Triclinic RuAs4 from first principles

RuAs4 was modelled from RuP4 (P-1) by replacing P by As.

The DFT code relaxed the cell in PBEsol, with the DFT code's soft PAW datasets, plane waves to 420 eV, Gaussian smearing of 0.02 eV. That geometry also served for the hybrid HSE06. A copy was also relaxed with the machine-learned potential PET-OMAD-S.

Computing times, on virtual CPUs of a shared Intel Xeon (Granite Rapids) server
Method | k-points | One run
PBEsol | 6×4×4 | 2.6 min on 2 CPUs
HSE06 | 3×2×2 | 2.1 min on 4 CPUs
PET-OMAD-S | n/a | under 1 s on 1 CPU
One run is the wall time to compute the 15-atom cell from scratch, at fixed geometry with those k-points, plus any analysis of its bands, orbitals and charges, which differs between methods.

The HSE06 k-mesh misses a band edge, which was reached by a step of 0.51 eV along the PBEsol bands.

The crystal is triclinic (P-1). Its primitive cell in fractional coordinates:
a, b, c = 5.037, 7.556, 8.048 Å; α, β, γ = 110.58°, 90.62°, 100.76°
As 0.6041 0.3693 0.8909
As 0.3959 0.6307 0.1091
As 0.153 0.1631 0.7867
As 0.847 0.8369 0.2133
As 0.2601 0.4262 0.4551
As 0.7399 0.5738 0.5449
As 0.6725 0.0931 0.4428
As 0.3275 0.9069 0.5572
As 0.1853 0.7028 0.8753
As 0.8147 0.2972 0.1247
As 0.3856 0.1609 0.2224
As 0.6144 0.8391 0.7776
Ru 0 0 0
Ru 0.9392 0.3778 0.6724
Ru 0.0608 0.6222 0.3276

Band gap (eV): PBEsol gives 0.37, HSE06 gives 1.10
Formation energy (eV/atom): PBEsol gives −0.191, PET-OMAD-S gives −0.187
Volume per atom (Å³): PBEsol gives 18.72, PET-OMAD-S gives 18.78
Bulk modulus (GPa): PET-OMAD-S gives 112

In PBEsol the gap is indirect; the valence edge is mainly As p and Ru d; the conduction edge is mainly Ru d, As p and As s.

At 0 K, PET-OMAD-S finds no imaginary vibration in a supercell of 30 atoms.